Relaxed structures: In2SeS

Sheets with different numbers of (0001) layers were taken from layered In2SeS, stacked as in the bulk. Indices refer to the conventional cell of the ordered crystal (R3m). Each sheet stands free in vacuum, and its atoms and in-plane lattice relaxed.

A sheet of In2SeS (R3m), 3 layers, relaxed in PBE+D3(BJ) (VASP):
12
Lattice="3.954 0 0 -1.977 3.4242 0 0 0 34.6059" pbc="T T F"
Se 0 2.283 6.492
In 0 0 7.829
In 0 0 10.624
S 0 2.283 11.766
Se 1.977 1.141 14.668
In 0 2.283 15.998
In 0 2.283 18.792
S 1.977 1.141 19.933
Se 0 0 22.836
In 1.977 1.141 24.167
In 1.977 1.141 26.963
S 0 0 28.111
